Relaxed structures: Ba2CoAgN

In Ba2CoAgN, one N atom in 6 was replaced by B or Cl. All runs used one cell of 30 atoms, in which the atoms and the lattice relaxed.

Ba2CoAgN (P4/mmm), relaxed in HSEsol:
{"group": "P4/mmm", "cell": {"a": 5.721, "c": 3.482}, "sites": [["Ag", "1c", 0.5, 0.5, 0], ["Ba", "2e", 0, 0.5, 0.5], ["Co", "1a", 0, 0, 0], ["N", "1b", 0, 0, 0.5]]}

B substituting for N in Ba2CoAgN (P4/mmm), 1 in 6, relaxed in r2SCAN:
{"group": "I4/mmm", "cell": {"a": 8.222, "c": 21.512}, "sites": [["Ag", "4d", 0, 0.5, 0.25], ["Ag", "8g", 0, 0.5, 0.0839], ["B", "2a", 0, 0, 0], ["Ba", "8h", 0.2461, 0.2461, 0.5], ["Ba", "16m", 0.249, 0.249, 0.1666], ["Co", "4e", 0, 0, 0.0893], ["Co", "4e", 0, 0, 0.2548], ["Co", "4e", 0, 0, 0.4177], ["N", "2b", 0, 0, 0.5], ["N", "4e", 0, 0, 0.1733], ["N", "4e", 0, 0, 0.3366]]}

B substituting for N in Ba2CoAgN (P4/mmm), 1 in 6, relaxed in PBEsol:
{"group": "I4/mmm", "cell": {"a": 8.074, "c": 21.4}, "sites": [["Ag", "4d", 0, 0.5, 0.25], ["Ag", "8g", 0, 0.5, 0.0838], ["B", "2a", 0, 0, 0], ["Ba", "8h", 0.2464, 0.2464, 0.5], ["Ba", "16m", 0.2492, 0.2492, 0.1667], ["Co", "4e", 0, 0, 0.0893], ["Co", "4e", 0, 0, 0.2547], ["Co", "4e", 0, 0, 0.4177], ["N", "2b", 0, 0, 0.5], ["N", "4e", 0, 0, 0.1733], ["N", "4e", 0, 0, 0.3365]]}

B substituting for N in Ba2CoAgN (P4/mmm), 1 in 6, relaxed in HSE06:
{"group": "I4/mmm", "cell": {"a": 8.23, "c": 21.474}, "sites": [["Ag", "4d", 0, 0.5, 0.25], ["Ag", "8g", 0, 0.5, 0.0837], ["B", "2a", 0, 0, 0], ["Ba", "8h", 0.2471, 0.2471, 0.5], ["Ba", "16m", 0.2488, 0.2488, 0.1664], ["Co", "4e", 0, 0, 0.0897], ["Co", "4e", 0, 0, 0.2557], ["Co", "4e", 0, 0, 0.4175], ["N", "2b", 0, 0, 0.5], ["N", "4e", 0, 0, 0.1744], ["N", "4e", 0, 0, 0.3368]]}

B substituting for N in Ba2CoAgN (P4/mmm), 1 in 6, relaxed in HSEsol:
{"group": "I4/mmm", "cell": {"a": 8.109, "c": 21.26}, "sites": [["Ag", "4d", 0, 0.5, 0.25], ["Ag", "8g", 0, 0.5, 0.0836], ["B", "2a", 0, 0, 0], ["Ba", "8h", 0.2469, 0.2469, 0.5], ["Ba", "16m", 0.2491, 0.2491, 0.1664], ["Co", "4e", 0, 0, 0.0896], ["Co", "4e", 0, 0, 0.2555], ["Co", "4e", 0, 0, 0.4176], ["N", "2b", 0, 0, 0.5], ["N", "4e", 0, 0, 0.1743], ["N", "4e", 0, 0, 0.3368]]}

Cl substituting for N in Ba2CoAgN (P4/mmm), 1 in 6, relaxed in r2SCAN:
{"group": "I4/mmm", "cell": {"a": 8.255, "c": 21.885}, "sites": [["Ag", "4d", 0, 0.5, 0.25], ["Ag", "8g", 0, 0.5, 0.0831], ["Ba", "8h", 0.2369, 0.2369, 0.5], ["Ba", "16m", 0.2487, 0.2487, 0.3327], ["Cl", "2a", 0, 0, 0], ["Co", "4e", 0, 0, 0.1009], ["Co", "4e", 0, 0, 0.2581], ["Co", "4e", 0, 0, 0.4183], ["N", "2b", 0, 0, 0.5], ["N", "4e", 0, 0, 0.1792], ["N", "4e", 0, 0, 0.3385]]}

Cl substituting for N in Ba2CoAgN (P4/mmm), 1 in 6, relaxed in PBEsol:
{"group": "I4/mmm", "cell": {"a": 8.114, "c": 21.685}, "sites": [["Ag", "4d", 0, 0.5, 0.25], ["Ag", "8g", 0, 0.5, 0.0829], ["Ba", "8h", 0.237, 0.237, 0.5], ["Ba", "16m", 0.2489, 0.2489, 0.3327], ["Cl", "2a", 0, 0, 0], ["Co", "4e", 0, 0, 0.0987], ["Co", "4e", 0, 0, 0.257], ["Co", "4e", 0, 0, 0.4181], ["N", "2b", 0, 0, 0.5], ["N", "4e", 0, 0, 0.1776], ["N", "4e", 0, 0, 0.3379]]}

Cl substituting for N in Ba2CoAgN (P4/mmm), 1 in 6, relaxed in HSE06:
{"group": "I4/mmm", "cell": {"a": 8.263, "c": 21.939}, "sites": [["Ag", "4d", 0, 0.5, 0.25], ["Ag", "8g", 0, 0.5, 0.0831], ["Ba", "8h", 0.2369, 0.2369, 0.5], ["Ba", "16m", 0.2489, 0.2489, 0.3328], ["Cl", "2a", 0, 0, 0], ["Co", "4e", 0, 0, 0.1029], ["Co", "4e", 0, 0, 0.2597], ["Co", "4e", 0, 0, 0.4183], ["N", "2b", 0, 0, 0.5], ["N", "4e", 0, 0, 0.182], ["N", "4e", 0, 0, 0.339]]}

Cl substituting for N in Ba2CoAgN (P4/mmm), 1 in 6, relaxed in HSEsol:
{"group": "I4/mmm", "cell": {"a": 8.142, "c": 21.626}, "sites": [["Ag", "4d", 0, 0.5, 0.25], ["Ag", "8g", 0, 0.5, 0.083], ["Ba", "8h", 0.2372, 0.2372, 0.5], ["Ba", "16m", 0.249, 0.249, 0.3328], ["Cl", "2a", 0, 0, 0], ["Co", "4e", 0, 0, 0.1008], ["Co", "4e", 0, 0, 0.2586], ["Co", "4e", 0, 0, 0.4181], ["N", "2b", 0, 0, 0.5], ["N", "4e", 0, 0, 0.1803], ["N", "4e", 0, 0, 0.3385]]}
